Relaxed structures: Fe3Ni

In Fe3Ni at 2 GPa, every Fe atom was replaced by Mn, Co or Ru. Each began in the structure of Fe3Ni, and the atoms and the lattice relaxed at 2 GPa within its symmetry.

Fe3Ni (Immm), at 2 GPa, spin-polarized, relaxed in r2SCAN (VASP):
{"group": "Immm", "cell": {"a": 2.878, "b": 3.985, "c": 7.981}, "sites": [["Fe", "2a", 0, 0, 0], ["Fe", "4j", 0, 0.5, 0.2511], ["Ni", "2c", 0, 0, 0.5]]}

Mn3Ni (I4/mmm), at 2 GPa, spin-polarized, relaxed in PBEsol (Quantum ESPRESSO) (doubtful):
{"group": "I4/mmm", "cell": {"a": 3.491, "c": 6.864}, "sites": [["Mn", "2a", 0, 0, 0], ["Mn", "4d", 0, 0.5, 0.25], ["Ni", "2b", 0, 0, 0.5]]}

Co3Ni (I4/mmm), at 2 GPa, spin-polarized, relaxed in PBEsol (Quantum ESPRESSO):
{"group": "I4/mmm", "cell": {"a": 3.468, "c": 6.855}, "sites": [["Co", "2a", 0, 0, 0], ["Co", "4d", 0, 0.5, 0.25], ["Ni", "2b", 0, 0, 0.5]]}

Co3Ni (I4/mmm), at 2 GPa, spin-polarized, relaxed in r2SCAN (VASP):
{"group": "I4/mmm", "cell": {"a": 3.504, "c": 6.903}, "sites": [["Co", "2a", 0, 0, 0], ["Co", "4d", 0, 0.5, 0.25], ["Ni", "2b", 0, 0, 0.5]]}

Ru3Ni (I4/mmm), at 2 GPa, relaxed in PBEsol (Quantum ESPRESSO):
{"group": "I4/mmm", "cell": {"a": 3.658, "c": 7.536}, "sites": [["Ni", "2b", 0, 0, 0.5], ["Ru", "2a", 0, 0, 0], ["Ru", "4d", 0, 0.5, 0.25]]}

Ru3Ni (I4/mmm), at 2 GPa, relaxed in r2SCAN (VASP):
{"group": "I4/mmm", "cell": {"a": 3.676, "c": 7.593}, "sites": [["Ni", "2b", 0, 0, 0.5], ["Ru", "2a", 0, 0, 0], ["Ru", "4d", 0, 0.5, 0.25]]}
